GdHf2Al2 (P42/mnm)

The starting structure is that of Hf3Al2 (P42/mnm), with the Hf on one of its sites replaced by Gd.

VASP relaxed the atoms and the lattice in PBE+U, with PBE PAW potentials (Al, Gd, Hf_pv), a 520 eV cutoff, Gaussian smearing of 0.1 eV, U = 6 eV on Gd f and 3×3×4 k-points along the computed cell's own vectors. The spins are collinear and spin–orbit coupling is left out, so no moment has an orbital part. An atom's moment is the part within a sphere round it, so the atoms' moments needn't add up to the cell's. In a test, a search of spin orders like the one below ended with antiparallel spins for three in four known antiferromagnets, and with parallel ones for seven in eight ferromagnets.

Computing times, on virtual CPUs of a shared Intel Xeon server
Method | k-points | Work | Runs | Total CPU time
PBE+U (VASP) | 3×3×4 | 1 cell of 20 atoms, relaxed | 9 | 7.9 h
A total includes any relaxation, mostly from another method's geometry, and further runs for band edges, spin states, other properties or references, whose cells and meshes can differ.

The PBE+U formation energy is against the pure elements, each relaxed by the same method, and has no fitted corrections. In a test on known compounds, such values lay typically 0.05 eV per atom from measured enthalpies, and over 0.18 in one case of ten. It doesn't show whether the crystal is stable against other compounds.

The crystal is tetragonal (P42/mnm). Its 20-atom cell in extended XYZ format, in Å:
20
Lattice="7.8448 0 0 0 7.8448 0 0 0 7.0208" pbc="T T T"
Al 0.935 0.935 1.382
Al 2.988 4.857 4.892
Al 4.857 2.988 4.892
Al 6.91 6.91 1.382
Al 4.857 2.988 2.129
Al 2.988 4.857 2.129
Al 0.935 0.935 5.639
Al 6.91 6.91 5.639
Gd 0 3.922 1.755
Gd 0 3.922 5.266
Gd 3.922 0 1.755
Gd 3.922 0 5.266
Hf 2.794 2.794 0
Hf 1.128 6.717 3.51
Hf 6.717 1.128 3.51
Hf 5.05 5.05 0
Hf 1.649 6.196 0
Hf 5.571 5.571 3.51
Hf 2.273 2.273 3.51
Hf 6.196 1.649 0

Spin moments in μB, in the same order of atoms:
PBE+U: 0.00 0.00 0.00 0.00 0.00 0.00 0.00 0.00 7.06 7.06 7.06 7.06 0.15 0.15 0.15 0.15 0.14 0.14 0.14 0.14

Property | Method and value
Net spin moment of the 20-atom cell | PBE+U gives 32.32 μB
Formation energy | PBE+U gives −0.249 eV/atom
Volume | PBE+U gives 21.60 Å³ per atom

In PBE+U the state given has parallel spins, and no gap or one of under 0.1 eV. Its spins started with sizes of 7 μB on Gd. The crystal was first relaxed from a start with parallel spins, and two other patterns of signs were then tried at that geometry. The first state is the one given. The nearest other had antiparallel spins that cancel, and lay 19 meV per atom of Gd above it. An order that wasn't tried may lie lower. The relaxation kept the symmetry of the atoms and their starting spins. Any distortions of under 0.02 Å were then averaged out.